Relaxed structures: Y3Fe2Co6Ni

One point defect at a time was put into Y3Fe2Co6Ni: Fe vacancy; Y-on-Co antisite; Y vacancy (16-fold site). The perfect cell has 36 atoms. Its lattice was held, and the atoms relaxed.

Y3Fe2Co6Ni (C2/m), spin-polarized, relaxed in r2SCAN:
{"group": "C2/m", "cell": {"a": 8.771, "b": 5.064, "c": 8.539, "beta": 110.02}, "sites": [["Co", "4i", 0.0761, 0.5, 0.2423], ["Co", "8j", 0.1669, 0.257, 0.7577], ["Fe", "4i", 0.1693, 0.5, 0.0077], ["Ni", "2d", 0, 0.5, 0.5], ["Y", "2a", 0, 0, 0], ["Y", "4i", 0.1421, 0, 0.4264]]}

Y3Fe2Co6Ni (started in C2/m), spin-polarized, relaxed in PBEsol (doubtful: it relaxed to a cell whose proportions differ from the given one's by over 8%):
{"group": "R-3m", "cell": {"a": 4.941, "c": 23.835}, "sites": [["Co", "18h", 0.0002, 0.5001, 0.0807], ["Fe", "6c", 0, 0, 0.3337], ["Ni", "3b", 0, 0, 0.5], ["Y", "3a", 0, 0, 0], ["Y", "6c", 0, 0, 0.1402]]}

A neutral Fe vacancy in Y3Fe2Co6Ni (C2/m), 36-atom cell, spin-polarized, relaxed in r2SCAN:
35
Lattice="-2.532 -1.4618 -8.0229 -7.596 4.3855 0 7.596 4.3855 0" pbc="T T T"
Fe -0.178 -0.103 -7.967
Fe -5.054 0.208 -7.971
Y 0.179 2.831 -8.012
Y -5.055 3.125 -8.012
Fe -2.346 4.29 -7.971
Co 1.311 0.757 -6.172
Co 2.474 2.928 -6.191
Co -3.824 5.064 -6.191
Co -3.75 0.78 -6.066
Co -1.317 0.752 -6.071
Co -7.603 2.869 -6.071
Co -2.5 2.879 -6.057
Co -1.2 5.134 -6.066
Co 1.243 5.167 -6.057
Y 4.976 2.873 -4.696
Y 0.052 2.898 -4.601
Y -5.061 2.982 -4.601
Ni 2.497 1.442 -4.061
Ni -2.531 1.497 -3.996
Ni 0.031 5.83 -3.996
Y -0.096 -0.055 -3.425
Y -2.493 4.418 -3.391
Y 2.58 4.404 -3.391
Co 1.308 2.153 -1.955
Co -5.078 4.441 -1.955
Co -3.751 2.184 -1.934
Co -1.302 2.169 -1.941
Co 3.808 2.198 -1.88
Co 5.06 4.342 -1.861
Co 0.016 4.431 -1.934
Co -1.305 6.597 -1.861
Co 1.227 6.559 -1.941
Fe -5.059 2.935 -0.056
Fe 0.012 2.922 -0.056
Y 7.409 4.277 -0.027

A neutral Fe vacancy in Y3Fe2Co6Ni (C2/m), 36-atom cell, spin-polarized, relaxed in PBEsol (doubtful: it relaxed to a cell whose proportions differ from the given one's by over 8%):
35
Lattice="-2.4705 -1.4264 -7.9451 -7.4116 4.2791 0 7.4116 4.2791 0" pbc="T T T"
Fe -0.219 -0.126 -7.929
Fe -4.94 0.261 -7.93
Fe -2.244 4.149 -7.93
Co -3.696 0.718 -6.019
Co -1.249 0.716 -6.019
Co 1.257 0.726 -6.045
Co -7.416 2.84 -6.019
Co -2.471 2.833 -6.019
Co 2.472 2.833 -6.045
Co -3.722 5.003 -6.045
Co -1.226 4.999 -6.019
Co 1.218 5.002 -6.019
Y 0.009 2.845 -4.619
Y 4.929 2.846 -4.62
Y -4.943 2.865 -4.619
Ni -2.472 1.421 -3.958
Ni 2.475 1.429 -3.976
Ni -0.005 5.707 -3.958
Y -0.005 -0.003 -3.343
Y -2.469 4.28 -3.344
Y 2.472 4.279 -3.344
Co -3.697 2.141 -1.918
Co -1.247 2.138 -1.916
Co 1.246 2.129 -1.922
Co 3.719 2.147 -1.919
Co -4.945 4.294 -1.922
Co 0.005 4.286 -1.918
Co 4.941 4.257 -1.913
Co -1.254 6.43 -1.913
Co 1.228 6.409 -1.916
Fe -4.937 2.854 -0.006
Fe 0.003 2.856 -0.006
Y 2.71 4.144 -0.006
Y 7.176 4.143 -0.006
Y -2.468 4.554 -0.006

A neutral Y-on-Co antisite in Y3Fe2Co6Ni (C2/m), 36-atom cell, spin-polarized, relaxed in r2SCAN:
36
Lattice="-2.532 -1.4618 -8.0229 -7.596 4.3855 0 7.596 4.3855 0" pbc="T T T"
Y -5.115 2.892 -7.978
Fe 2.514 4.391 -8
Co -3.788 0.74 -6.096
Co -1.286 0.741 -6.087
Co 1.13 0.734 -6.102
Co -2.502 2.769 -6.09
Co -7.587 2.929 -6.081
Co 2.426 2.988 -6.133
Co 1.246 5.143 -6.078
Co -1.107 5.179 -6.098
Y -3.799 5.128 -5.985
Y -0.049 2.951 -4.615
Y -5.084 2.799 -4.461
Y 5.167 3.048 -4.519
Ni -2.525 1.47 -4.026
Ni 0.029 5.852 -4.018
Ni 2.445 1.499 -3.915
Y 2.55 4.3 -3.444
Y -7.537 4.413 -3.414
Y -2.404 4.404 -3.199
Co -3.758 2.151 -1.951
Co -1.311 2.159 -1.956
Co -5.04 4.412 -1.95
Co 0.074 4.397 -1.957
Co 5.071 4.443 -1.973
Co -3.842 6.523 -1.971
Co 1.251 6.542 -1.966
Co 1.22 2.186 -1.92
Co -1.182 6.636 -1.839
Fe 4.917 2.988 -0.155
Y -0.005 0.033 -0.071
Fe -5.078 2.916 -0.098
Fe -0.031 2.917 -0.079
Fe 0.118 5.755 -0.054
Fe 2.495 1.46 -0.035
Y 2.524 4.369 -0.041

A neutral Y-on-Co antisite in Y3Fe2Co6Ni (C2/m), 36-atom cell, spin-polarized, relaxed in PBEsol (doubtful: it relaxed to a cell whose proportions differ from the given one's by over 8%):
36
Lattice="-2.4705 -1.4264 -7.9451 -7.4116 4.2791 0 7.4116 4.2791 0" pbc="T T T"
Fe -4.937 0.011 -7.939
Fe -7.409 4.258 -7.932
Co -3.701 0.715 -6.057
Co -1.251 0.723 -6.075
Co 1.128 0.735 -6.053
Co -7.413 2.842 -6.059
Co -2.43 2.766 -6.058
Co -1.134 5.004 -6.057
Co 1.217 4.999 -6.068
Co 2.401 2.94 -6.047
Y -3.718 5.009 -5.988
Y -0.025 2.869 -4.612
Y -5.02 2.693 -4.525
Y 5.041 3.004 -4.515
Ni -2.479 1.455 -3.982
Ni -0.027 5.703 -3.967
Ni 2.418 1.451 -3.884
Y 0.055 0.031 -3.324
Y 2.473 4.213 -3.308
Y -2.421 4.254 -3.218
Co -3.695 2.116 -1.895
Co -1.243 2.118 -1.907
Co 1.227 2.129 -1.855
Co -4.929 4.287 -1.903
Co 0.016 4.27 -1.926
Co 4.967 4.325 -1.931
Co -3.725 6.377 -1.913
Co 1.25 6.406 -1.937
Co -1.204 6.432 -1.832
Y 0.024 0.035 -0.059
Fe 4.787 2.957 -0.123
Fe 0.16 5.616 -0.09
Fe -0.027 2.849 -0.035
Fe -4.939 2.855 -0.046
Y -2.494 4.245 -0.025
Y 2.468 4.273 -0.004

A neutral Y vacancy (16-fold site) in Y3Fe2Co6Ni (C2/m), 36-atom cell, spin-polarized, relaxed in r2SCAN:
35
Lattice="-2.532 -1.4618 -8.0229 -7.596 4.3855 0 7.596 4.3855 0" pbc="T T T"
Fe -4.996 0.01 -7.991
Fe 0.043 0.053 -7.991
Fe -2.607 4.342 -8.018
Y -5.083 2.913 -7.68
Co -1.16 0.661 -6.072
Co -3.706 0.771 -6.086
Co 1.346 0.791 -6.086
Co -7.63 2.832 -6.091
Co 2.524 3.051 -6.072
Co 1.17 5.132 -6.091
Co -2.526 2.872 -6.05
Co -1.404 5.037 -6.033
Co -3.84 5.148 -6.05
Y -0.006 2.909 -4.562
Y 5.048 2.926 -4.562
Ni -2.359 1.368 -4.032
Ni 2.537 1.658 -4.032
Ni -0.191 5.737 -4.022
Y -7.151 4.113 -3.621
Y 2.519 4.907 -3.621
Y -2.91 4.167 -3.435
Co -1.21 2.127 -1.975
Co 1.298 2.247 -2.001
Co 3.769 2.274 -1.975
Co -0.073 4.368 -1.98
Co 5.127 4.386 -2.001
Co -1.318 6.523 -1.98
Co -3.739 2.108 -1.79
Co -5.108 4.479 -1.79
Co 1.181 6.529 -1.814
Fe -5.075 2.917 -0.06
Y -7.568 4.381 -0.092
Y 2.542 4.412 -0.092
Fe 0.035 2.916 -0.003
Fe 5.075 2.957 -0.003

A neutral Y vacancy (16-fold site) in Y3Fe2Co6Ni (C2/m), 36-atom cell, spin-polarized, relaxed in PBEsol (doubtful: it relaxed to a cell whose proportions differ from the given one's by over 8%):
35
Lattice="-2.4705 -1.4264 -7.9451 -7.4116 4.2791 0 7.4116 4.2791 0" pbc="T T T"
Fe -4.887 -0.02 -7.93
Fe 0.009 0.057 -7.93
Fe -2.462 1.431 -7.938
Fe 2.479 1.432 -7.938
Fe -2.531 4.244 -7.936
Y -4.963 2.84 -7.723
Co -3.671 0.741 -6.021
Co -1.203 0.693 -6.025
Co -7.413 2.814 -6.019
Co -2.489 2.815 -5.999
Co 2.469 2.891 -6.025
Co -6.135 5.009 -6.021
Co -3.747 4.995 -5.999
Co -1.295 4.958 -6.018
Co 1.201 5.011 -6.019
Y 0.001 2.854 -4.565
Y -2.469 7.132 -4.565
Ni -2.331 1.355 -3.974
Ni 2.478 1.583 -3.974
Ni -0.144 5.623 -3.982
Y -7.047 4.068 -3.514
Y 2.47 4.7 -3.514
Y -2.79 4.095 -3.431
Co -1.182 2.085 -1.957
Co 1.26 2.205 -1.973
Co 3.685 2.213 -1.957
Co -0.07 4.26 -1.957
Co 5.01 4.267 -1.973
Co -1.287 6.367 -1.957
Co -3.662 2.113 -1.789
Co -4.943 4.33 -1.789
Co 1.18 6.387 -1.81
Y -7.395 4.271 -0.051
Y 2.472 4.297 -0.051
Fe 2.459 7.125 0
